Relaxed structures: GaAl2BN4

In GaAl2BN4, every N atom was replaced by P or As. Each began in the structure of GaAl2BN4, and the atoms and the lattice relaxed within its symmetry.

GaAl2BN4 (Cm), unstable to distortion according to a learned potential, relaxed in PBEsol (VASP) (doubtful: the result may have an error that comes from the set-up or the analysis):
{"group": "Cm", "cell": {"a": 11.005, "b": 3.006, "c": 5.189, "beta": 117.53}, "sites": [["Al", "2a", 0.0061, 0.5, 0.1749], ["Al", "2a", 0.2525, 0.5, 0.0783], ["B", "2a", 0.2548, 0, 0.6009], ["Ga", "2a", 0.4935, 0.5, 0.6601], ["N", "2a", 0.1944, 0, 0.8291], ["N", "2a", 0.2013, 0.5, 0.3902], ["N", "2a", 0.4175, 0, 0.7633], ["N", "2a", 0.4398, 0.5, 0.2632]]}

GaAl2BP4 (Cm), relaxed in PBEsol (VASP) (doubtful: the result may have an error that comes from the set-up or the analysis):
{"group": "Cm", "cell": {"a": 13.674, "b": 3.667, "c": 6.426, "beta": 116.92}, "sites": [["Al", "2a", 0.0087, 0.5, 0.1707], ["Al", "2a", 0.25, 0.5, 0.0811], ["B", "2a", 0.2531, 0, 0.5941], ["Ga", "2a", 0.4962, 0.5, 0.6616], ["P", "2a", 0.1897, 0, 0.8252], ["P", "2a", 0.2027, 0.5, 0.3996], ["P", "2a", 0.4204, 0, 0.759], ["P", "2a", 0.4392, 0.5, 0.2687]]}
